Magnetic moments of LiMnVO4 (Cmcm)

The starting structure is Materials Project mp-19107.

VASP relaxed the atoms and the lattice in PBE+U, with PBE PAW potentials (Li_sv, O, V_pv, Mn_pv), a 520 eV cutoff, Gaussian smearing of 0.05 eV, U = 3.25 eV on V d, U = 3.9 eV on Mn d and 4×4×3 k-points along the computed cell's own vectors. r2SCAN was run once at that geometry, with no U, from the same starting spins. The spins are collinear and spin–orbit coupling is left out, so no moment has an orbital part. An atom's moment is the part within a sphere round it, so the atoms' moments needn't add up to the cell's. In a test, such moments on V to Ni lay typically 0.2 to 0.4 μB from measured ordered moments. In a test, a search of spin orders like the one below ended with antiparallel spins for three in four known antiferromagnets, and with parallel ones for seven in eight ferromagnets.

Computing times, on virtual CPUs of a shared server
Method | k-points | Work | Runs | Total CPU time
PBE+U (VASP) | 4×4×3 | 1 cell of 28 atoms, relaxed | 8 | 4.3 h
r2SCAN (VASP) | 4×4×3 | 1 cell of 28 atoms, fixed geometry | 1 | 92 min
A total includes any relaxation, mostly from another method's geometry, and further runs for band edges, spin states, other properties or references, whose cells and meshes can differ.

The PBE+U formation energy is against the pure elements, each relaxed by the same method but with no U on V or Mn. It includes the fitted corrections of Wang et al. (2021) that the Materials Project uses: −0.687 eV for each O, −1.700 eV for each V and −1.668 eV for each Mn. In a test on known compounds, such values lay typically 0.05 eV per atom from measured enthalpies, and over 0.18 in one case of ten. It doesn't show whether the crystal is stable against other compounds.

The crystal is orthorhombic (Cmcm). Its 28-atom cell in POSCAR format:
LiMnVO4
1.0
5.8689 0 0
0 0 6.3861
0 -8.8344 0
Li O V Mn
4 16 4 4
Direct
0.5 0.25 0.6608
0.5 0.75 0.3392
0 0.25 0.1608
0 0.75 0.8392
0.7624 0.75 0.0192
0.2376 0.25 0.9808
0.7624 0.25 0.9808
0.2376 0.75 0.0192
0.5 0.0284 0.2444
0.5 0.5284 0.7556
0.5 0.9716 0.7556
0.5 0.4716 0.2444
0.2624 0.75 0.5192
0.7376 0.25 0.4808
0.2624 0.25 0.4808
0.7376 0.75 0.5192
0 0.0284 0.7444
0 0.5284 0.2556
0 0.9716 0.2556
0 0.4716 0.7444
0.5 0.25 0.3557
0.5 0.75 0.6443
0 0.25 0.8557
0 0.75 0.1443
0.5 0 0
0.5 0.5 0
0 0 0.5
0 0.5 0.5

Spin moments in μB, in the same order of atoms:
PBE+U: 0.00 0.00 0.00 0.00 0.00 0.00 0.00 0.00 −0.01 0.01 −0.01 0.01 0.00 0.00 0.00 0.00 0.01 −0.01 0.01 −0.01 0.00 0.00 0.00 0.00 4.59 −4.59 −4.59 4.59
r2SCAN: 0.00 0.00 0.00 0.00 0.00 0.00 0.00 0.00 −0.01 0.01 −0.01 0.01 0.00 0.00 0.00 0.00 0.01 −0.01 0.01 −0.01 0.00 0.00 0.00 0.00 4.49 −4.49 −4.49 4.49

Net spin moment of the 28-atom cell: PBE+U gives 0.00 μB, r2SCAN gives 0.00 μB
Formation energy: PBE+U gives −2.378 eV/atom
Volume: PBE+U gives 11.83 Å³ per atom

In PBE+U the state given has antiparallel spins that cancel, and a gap at the computed k-points. Its spins started with sizes of 5 μB on Mn. The cell was doubled to hold this order. The crystal was first relaxed from a start with parallel spins, and two other patterns of signs were then tried at that geometry. The lower lay 9 meV per atom of Mn below the first state, so it was relaxed in its turn and is the one given. The first had parallel spins, with a net moment of 20.00 μB for this cell. So small a difference leaves the true order open. The relaxation kept the symmetry of the atoms and their starting spins. Any distortions of under 0.02 Å were then averaged out.

The measured lattice constant a is 5.764 Å at 297 K (Sugahara et al., 2003), while PBE+U gives 5.869 Å. The measured lattice constant b is 8.7418 Å at 297 K (Sugahara et al., 2003), while PBE+U gives 8.834 Å. The measured lattice constant c is 6.3629 Å at 297 K (Sugahara et al., 2003), while PBE+U gives 6.386 Å.